Relaxed structures: Mn3FeCo4

One point defect at a time was put into Mn3FeCo4: Mn-on-Fe antisite; Co-on-Fe antisite. The perfect cell has 32 atoms. Its lattice was held, and the atoms relaxed.

Mn3FeCo4 (P4/mmm), spin-polarized, relaxed in r2SCAN:
{"group": "P4/mmm", "cell": {"a": 2.841, "c": 11.38}, "sites": [["Co", "2h", 0.5, 0.5, 0.1241], ["Co", "2h", 0.5, 0.5, 0.3789], ["Fe", "1b", 0, 0, 0.5], ["Mn", "1a", 0, 0, 0], ["Mn", "2g", 0, 0, 0.2494]]}

A neutral Mn-on-Fe antisite in Mn3FeCo4 (P4/mmm), 32-atom cell, spin-polarized, relaxed in r2SCAN:
{"group": "I4/mmm", "cell": {"a": 5.682, "c": 22.76}, "sites": [["Co", "16m", 0.248, 0.248, 0.4388], ["Co", "16m", 0.2499, 0.2499, 0.1878], ["Fe", "2b", 0, 0, 0.5], ["Fe", "4c", 0, 0.5, 0], ["Mn", "2a", 0, 0, 0], ["Mn", "4d", 0, 0.5, 0.25], ["Mn", "4e", 0, 0, 0.1249], ["Mn", "4e", 0, 0, 0.2501], ["Mn", "4e", 0, 0, 0.3747], ["Mn", "8g", 0, 0.5, 0.1252]]}

A neutral Mn-on-Fe antisite in Mn3FeCo4 (P4/mmm), 32-atom cell, spin-polarized, relaxed in PBEsol:
{"group": "I4/mmm", "cell": {"a": 5.621, "c": 22.491}, "sites": [["Co", "16m", 0.2489, 0.2489, 0.4381], ["Co", "16m", 0.2498, 0.2498, 0.1876], ["Fe", "2b", 0, 0, 0.5], ["Fe", "4c", 0, 0.5, 0], ["Mn", "2a", 0, 0, 0], ["Mn", "4d", 0, 0.5, 0.25], ["Mn", "4e", 0, 0, 0.1251], ["Mn", "4e", 0, 0, 0.2502], ["Mn", "4e", 0, 0, 0.3749], ["Mn", "8g", 0, 0.5, 0.1253]]}

A neutral Co-on-Fe antisite in Mn3FeCo4 (P4/mmm), 32-atom cell, spin-polarized, relaxed in r2SCAN:
{"group": "I4/mmm", "cell": {"a": 5.682, "c": 22.76}, "sites": [["Co", "2a", 0, 0, 0], ["Co", "16m", 0.2481, 0.2481, 0.06], ["Co", "16m", 0.2499, 0.2499, 0.3119], ["Fe", "2b", 0, 0, 0.5], ["Fe", "4c", 0, 0.5, 0], ["Mn", "4d", 0, 0.5, 0.25], ["Mn", "4e", 0, 0, 0.126], ["Mn", "4e", 0, 0, 0.2501], ["Mn", "4e", 0, 0, 0.3747], ["Mn", "8g", 0, 0.5, 0.1255]]}

A neutral Co-on-Fe antisite in Mn3FeCo4 (P4/mmm), 32-atom cell, spin-polarized, relaxed in PBEsol:
{"group": "I4/mmm", "cell": {"a": 5.621, "c": 22.491}, "sites": [["Co", "2a", 0, 0, 0], ["Co", "16m", 0.2499, 0.2499, 0.4387], ["Co", "16m", 0.2499, 0.2499, 0.1877], ["Fe", "2b", 0, 0, 0.5], ["Fe", "4c", 0, 0.5, 0], ["Mn", "4d", 0, 0.5, 0.25], ["Mn", "4e", 0, 0, 0.1248], ["Mn", "4e", 0, 0, 0.2499], ["Mn", "4e", 0, 0, 0.3746], ["Mn", "8g", 0, 0.5, 0.1252]]}
